Computed properties of Ir2RhPt (Pmm2)

The starting structure is a calculated one from the Alexandria database (agm003192539).

Method
r2SCAN: meta-GGA DFT (our DFT code), gave the structure
PBEsol: plane-wave DFT (our DFT code), relaxed for itself

Computing times, on virtual CPUs of a shared AMD EPYC server
Method | k-points | One run
r2SCAN (our DFT code) | 14×10×7 | 95 s on 1 CPU
PBEsol (our DFT code) | 14×10×7 | 58 s on 1 CPU
rMS-RPBEl (VASP) | 14×10×7 | not given
r2SCAN+SOC (our DFT code) | 14×10×7 | 2.9 min on 1 CPU
HSE06 (our DFT code) | 11×8×6 | 74 s on 4 CPUs
RPA@r2SCAN (VASP) | n/a | not given
PBEsol+DMFT (w2dynamics) | 18×12×8 | not given
One run is the wall time to compute the 4-atom cell from scratch, at fixed geometry with those k-points, plus any analysis of its bands, orbitals and charges, which differs between methods. The RPA's time for a cell covers about twenty starts of its program, on the primitive cell and several k-meshes, which count as one run. DMFT's k-points and times are for primitive cells, which can have fewer atoms, and one run covers its bands and all the iterations of its loop.

The plasma energy is the unscreened one, from the bands' slopes on the Fermi surface, which was sampled on a fine grid of its own, and not on the k-mesh. It is not the plasmon's energy, which is shifted by transitions between bands. Among metals that have been measured, Drude fits to optical data mostly come within 10% of such values for simple and noble metals. They are up to about 40% lower for transition metals and their compounds, and lower still for strongly correlated ones. The mean over directions is a root mean square. Spin-orbit coupling can matter with Ir and Pt: in tests on metals with 5d elements, it lowered the plasma energy by 5% typically and 17% at most. The resistivity is only the part that phonons cause in a perfect, ordered crystal, by the Boltzmann equation with harmonic phonons and no thermal expansion. In tests, half of 74 compounds measured 1.1 to 2 times r2SCAN's value, or 1.2 to 2.1 times PBEsol's, in part from their defects. A quarter measured more, carbides often several times as much, and a few about a third less than was computed. Spin-orbit coupling is left out, and can matter with Ir or Pt: in tests with Ta, W, Re, Ir and Pt, leaving it out put the resistivity 4 to 36% low. The mean over directions is the inverse of the mean conductivity, and is near a polycrystal's value.

Properties
Property | Method and value
Formation energy (eV/atom) | r2SCAN gives 0.002, PBEsol gives −0.001
Volume per atom (Å³) | r2SCAN gives 14.33, PBEsol gives 14.14
Resistivity from phonons at 300 K (mean over directions), in μΩ cm | r2SCAN gives 7.6, PBEsol gives 7.0
Drude plasma energy (mean over directions), in eV | r2SCAN gives 7.83, PBEsol gives 7.82

It has no band gap in r2SCAN, and the states at the Fermi level are mainly Ir d and Rh d. It has none in HSE06 either. Dynamical mean-field theory (PBEsol+DMFT in w2dynamics; U = 4.5 eV and J = 0.67 eV on Rh d) describes the paramagnet at 600 K. Such results depend on U and J. The paramagnet is a Fermi liquid. It has a mass enhancement of 1.1 and no large unscreened d moment.

Stability
At 0 K, r2SCAN finds no imaginary vibration in a supercell of 160 atoms. The RPA's numerical error is about 5 meV per atom in a crystal with a clear gap and 15 in one without, or at times three times that, so it doesn't resolve smaller differences. In RPA@r2SCAN (VASP), at the r2SCAN geometry, this crystal's formation energy from the elements is −0.007 eV/atom.

Structure
The crystal is orthorhombic, Pmm2 (No. 25), with a = 2.728 Å, b = 3.845 Å, c = 5.464 Å. Its sites are Rh 1a (0, 0, 0.000); Ir 1a (0, 0, 0.486), 1d (1/2, 1/2, 0.247); Pt 1d (1/2, 1/2, 0.745).